Relaxed structures: Ge2STe

Shear strain was applied to Ge2STe between [001] and [010]. The strain is the decrease of the right angle between them, in hundredths of a radian. Indices refer to the conventional cell of the ordered crystal (Pm). Only the atoms relaxed in the strained cells.

Ge2STe (Pm), relaxed in PBEsol (our DFT code):
{"group": "Pm", "cell": {"a": 4.176, "b": 3.964, "c": 5.82, "beta": 93.77}, "sites": [["Ge", "1a", 0.9578, 0, 0.9806], ["Ge", "1b", 0.5167, 0.5, 0.5393], ["S", "1b", 0.5761, 0.5, 0.9574], ["Te", "1a", 0.0334, 0, 0.4807]]}

Ge2STe (Pm), relaxed in LDA (VASP):
{"group": "Pm", "cell": {"a": 4.125, "b": 3.949, "c": 5.767, "beta": 92.75}, "sites": [["Ge", "1a", 0.9583, 0, 0.9817], ["Ge", "1b", 0.522, 0.5, 0.5379], ["S", "1b", 0.5683, 0.5, 0.9611], ["Te", "1a", 0.0354, 0, 0.4773]]}

Ge2STe (Pm), relaxed in WC (SIESTA):
{"group": "Pm", "cell": {"a": 4.198, "b": 4.012, "c": 5.854, "beta": 92.87}, "sites": [["Ge", "1a", 0.9575, 0, 0.9836], ["Ge", "1b", 0.5214, 0.5, 0.5372], ["S", "1b", 0.5665, 0.5, 0.9617], ["Te", "1a", 0.0386, 0, 0.4756]]}

Ge2STe (Pm), +1.5% shear strain between [001] and [010], relaxed in PBEsol (our DFT code):
4
Lattice="-0.2758 -0.0021 -4.1669 0.0297 3.9637 0 5.8198 0.0436 0.0002" pbc="T T T"
Ge 5.473 4 -3.991
S 5.428 2.004 -2.401
Ge 3.011 2.017 -2.153
Te 2.789 0.031 -0.139

Ge2STe (Pm), +1.5% shear strain between [001] and [010], relaxed in LDA (VASP):
4
Lattice="-0.2351 -0.0021 -4.1179 0.0295 3.9493 -0.0003 5.7676 0.0435 -0.0532" pbc="T T T"
Ge 5.467 3.986 -3.999
S 5.424 1.998 -2.391
Ge 2.995 2.009 -2.178
Te 2.745 0.03 -0.171

Ge2STe (Pm), +3% shear strain between [001] and [010], relaxed in PBEsol (our DFT code):
4
Lattice="-0.2758 -0.0041 -4.1669 0.0595 3.9637 0 5.8198 0.0873 0.0002" pbc="T T T"
Ge 5.501 4.034 -3.992
S 5.441 2.027 -2.401
Ge 3.026 2.053 -2.152
Te 2.79 0.063 -0.139

Ge2STe (Pm), +3% shear strain between [001] and [010], relaxed in LDA (VASP):
4
Lattice="-0.2351 -0.0041 -4.1179 0.0589 3.9493 -0.0005 5.7676 0.087 -0.0532" pbc="T T T"
Ge 5.496 4.023 -4
S 5.437 2.021 -2.392
Ge 3.01 2.043 -2.178
Te 2.746 0.061 -0.171

Ge2STe (Pm), +4.5% shear strain between [001] and [010], relaxed in PBEsol (our DFT code):
4
Lattice="-0.2758 -0.0062 -4.1669 0.0892 3.9637 0 5.8198 0.1309 0.0002" pbc="T T T"
Ge 5.531 4.071 -3.993
S 5.454 2.048 -2.401
Ge 3.041 2.088 -2.15
Te 2.793 0.095 -0.14

Ge2STe (Pm), +4.5% shear strain between [001] and [010], relaxed in LDA (VASP):
4
Lattice="-0.2351 -0.0062 -4.1179 0.0884 3.9493 -0.0008 5.7676 0.1305 -0.0532" pbc="T T T"
Ge 5.525 4.059 -4
S 5.45 2.043 -2.391
Ge 3.025 2.078 -2.178
Te 2.748 0.092 -0.172

Ge2STe (Pm), +4.5% shear strain between [001] and [010], relaxed in WC (SIESTA):
4
Lattice="-0.2424 -0.0063 -4.1902 0.0897 4.0135 -0.0007 5.8538 0.1326 -0.0486" pbc="T T T"
Ge 5.616 4.128 -4.063
S 5.534 2.077 -2.421
Ge 3.064 2.113 -2.21
Te 2.776 0.088 -0.183
